Relaxed structures: ZrTaMo2S8

One point defect at a time was put into ZrTaMo2S8: Mo-on-S antisite (site 2 of 4); S vacancy (site 3 of 4); Mo vacancy. The perfect cell has 36 atoms. Its lattice was held, and the atoms relaxed.

ZrTaMo2S8 (P-6m2), relaxed in r2SCAN+rVV10 (VASP):
{"group": "P-6m2", "cell": {"a": 3.307, "c": 24.706}, "sites": [["Mo", "2i", "2/3", "1/3", 0.2515], ["S", "2g", 0, 0, 0.1902], ["S", "2g", 0, 0, 0.3128], ["S", "2i", "2/3", "1/3", 0.0663], ["S", "2i", "2/3", "1/3", 0.4369], ["Ta", "1b", 0, 0, 0.5], ["Zr", "1a", 0, 0, 0]]}

A neutral Mo-on-S antisite (site 2 of 4) in ZrTaMo2S8 (P-6m2), 36-atom cell, relaxed in r2SCAN+rVV10 (VASP):
{"group": "P31m", "cell": {"a": 5.729, "c": 24.706}, "sites": [["Mo", "1a", 0, 0, 0.8573], ["Mo", "3c", 0, 0.3321, 0.7601], ["Mo", "3c", 0, 0.3333, 0.2456], ["S", "1a", 0, 0, 0.1843], ["S", "1a", 0, 0, 0.3071], ["S", "1a", 0, 0, 0.7019], ["S", "2b", "1/3", "2/3", 0.1843], ["S", "2b", "1/3", "2/3", 0.3072], ["S", "2b", "1/3", "2/3", 0.6977], ["S", "2b", "1/3", "2/3", 0.8185], ["S", "3c", 0, 0.3216, 0.9192], ["S", "3c", 0, 0.3332, 0.5664], ["S", "3c", 0, 0.3334, 0.4398], ["S", "3c", 0, 0.3362, 0.0545], ["Ta", "1a", 0, 0, 0.5031], ["Ta", "2b", "1/3", "2/3", 0.5031], ["Zr", "1a", 0, 0, 0.99], ["Zr", "2b", "1/3", "2/3", 0.9889]]}

A neutral Mo-on-S antisite (site 2 of 4) in ZrTaMo2S8 (P-6m2), 36-atom cell, relaxed in rev-vdW-DF2 (VASP):
{"group": "P31m", "cell": {"a": 5.712, "c": 24.524}, "sites": [["Mo", "1a", 0, 0, 0.8576], ["Mo", "3c", 0, 0.332, 0.7586], ["Mo", "3c", 0, 0.3333, 0.2462], ["S", "1a", 0, 0, 0.1839], ["S", "1a", 0, 0, 0.3087], ["S", "1a", 0, 0, 0.6993], ["S", "2b", "1/3", "2/3", 0.1839], ["S", "2b", "1/3", "2/3", 0.3087], ["S", "2b", "1/3", "2/3", 0.6954], ["S", "2b", "1/3", "2/3", 0.8182], ["S", "3c", 0, 0.3235, 0.9189], ["S", "3c", 0, 0.3332, 0.5673], ["S", "3c", 0, 0.3334, 0.4385], ["S", "3c", 0, 0.3352, 0.0566], ["Ta", "1a", 0, 0, 0.5029], ["Ta", "2b", "1/3", "2/3", 0.503], ["Zr", "1a", 0, 0, 0.9905], ["Zr", "2b", "1/3", "2/3", 0.9901]]}

A neutral S vacancy (site 3 of 4) in ZrTaMo2S8 (P-6m2), 36-atom cell, relaxed in r2SCAN+rVV10 (VASP) (doubtful: the cells may differ in a second way, such as a distortion that only some of them made, so their differences needn't come from the stated change):
{"group": "P31m", "cell": {"a": 5.729, "c": 24.706}, "sites": [["Mo", "3c", 0, 0.3333, 0.252], ["Mo", "3c", 0, 0.3478, 0.7478], ["S", "1a", 0, 0, 0.1907], ["S", "1a", 0, 0, 0.3134], ["S", "1a", 0, 0, 0.8023], ["S", "2b", "1/3", "2/3", 0.1907], ["S", "2b", "1/3", "2/3", 0.3134], ["S", "2b", "1/3", "2/3", 0.6865], ["S", "2b", "1/3", "2/3", 0.8109], ["S", "3c", 0, 0.3218, 0.933], ["S", "3c", 0, 0.3333, 0.438], ["S", "3c", 0, 0.3333, 0.5643], ["S", "3c", 0, 0.3462, 0.0657], ["Ta", "1a", 0, 0, 0.5012], ["Ta", "2b", "1/3", "2/3", 0.5011], ["Zr", "1a", 0, 0, 0.0085], ["Zr", "2b", "1/3", "2/3", 0.9949]]}

A neutral S vacancy (site 3 of 4) in ZrTaMo2S8 (P-6m2), 36-atom cell, relaxed in rev-vdW-DF2 (VASP) (doubtful: the cells may differ in a second way, such as a distortion that only some of them made, so their differences needn't come from the stated change):
{"group": "P31m", "cell": {"a": 5.712, "c": 24.524}, "sites": [["Mo", "3c", 0, 0.3333, 0.2517], ["Mo", "3c", 0, 0.3468, 0.7481], ["S", "1a", 0, 0, 0.1895], ["S", "1a", 0, 0, 0.314], ["S", "1a", 0, 0, 0.804], ["S", "2b", "1/3", "2/3", 0.1895], ["S", "2b", "1/3", "2/3", 0.314], ["S", "2b", "1/3", "2/3", 0.6858], ["S", "2b", "1/3", "2/3", 0.812], ["S", "3c", 0, 0.3209, 0.9319], ["S", "3c", 0, 0.3332, 0.4368], ["S", "3c", 0, 0.3334, 0.5654], ["S", "3c", 0, 0.3473, 0.0668], ["Ta", "1a", 0, 0, 0.5012], ["Ta", "2b", "1/3", "2/3", 0.501], ["Zr", "1a", 0, 0, 0.0091], ["Zr", "2b", "1/3", "2/3", 0.9946]]}

A neutral Mo vacancy in ZrTaMo2S8 (P-6m2), 36-atom cell, relaxed in r2SCAN+rVV10 (VASP):
35
Lattice="0 5.7286 0 -4.9611 -2.8643 0 0 0 24.7061" pbc="T T T"
S -1.659 -0.955 1.614
S -3.313 1.91 1.615
S -0.006 1.91 1.612
S -3.313 0 4.701
S -0.006 0 4.701
S -1.659 2.864 4.701
Mo -1.659 -0.955 6.216
Mo -3.313 1.91 6.216
Mo -0.006 1.91 6.216
S -3.313 0 7.731
S -0.005 0 7.731
S -1.659 2.864 7.731
S -1.659 -0.955 10.816
S -3.313 1.91 10.816
S -0.006 1.91 10.819
Ta -3.313 0 12.378
Ta -0.006 0 12.378
Ta -1.659 2.865 12.378
S -1.659 -0.955 13.936
S -3.313 1.91 13.935
S -0.006 1.91 13.942
S -3.239 0.127 17.005
S -4.894 2.737 17.005
S -1.806 2.865 17.005
Mo -1.659 -0.955 18.147
Mo -3.313 1.91 18.815
S -3.166 0.001 19.958
S -1.734 2.991 19.958
S -0.078 5.601 19.958
S -1.659 -0.955 23.047
S -3.313 1.91 23.044
S -0.006 1.91 23.038
Zr -3.313 0 24.68
Zr -0.005 0 24.68
Zr -1.659 2.864 24.68

A neutral Mo vacancy in ZrTaMo2S8 (P-6m2), 36-atom cell, relaxed in rev-vdW-DF2 (VASP):
35
Lattice="0 5.7116 0 -4.9464 -2.8558 0 0 0 24.5241" pbc="T T T"
S -1.654 -0.952 1.624
S -3.303 1.904 1.625
S -0.006 1.904 1.622
S -3.303 0 4.638
S -0.006 0 4.638
S -1.654 2.856 4.638
Mo -1.654 -0.952 6.165
Mo -3.303 1.904 6.164
Mo -0.006 1.904 6.164
S -3.303 0 7.692
S -0.005 0 7.692
S -1.654 2.856 7.692
S -1.654 -0.952 10.714
S -3.303 1.904 10.714
S -0.006 1.904 10.718
Ta -3.303 0 12.294
Ta -0.006 0 12.294
Ta -1.655 2.856 12.294
S -1.654 -0.952 13.869
S -3.303 1.904 13.868
S -0.006 1.904 13.875
S -3.251 0.118 16.866
S -4.876 2.752 16.866
S -1.782 2.842 16.866
Mo -1.654 -0.952 18.02
Mo -3.303 1.904 18.675
S -3.173 -0.012 19.832
S -1.709 2.975 19.832
S -0.081 5.605 19.832
S -1.654 -0.952 22.845
S -3.303 1.904 22.844
S -0.006 1.904 22.838
Zr -3.303 0 24.494
Zr -0.005 0 24.494
Zr -1.654 2.855 24.494
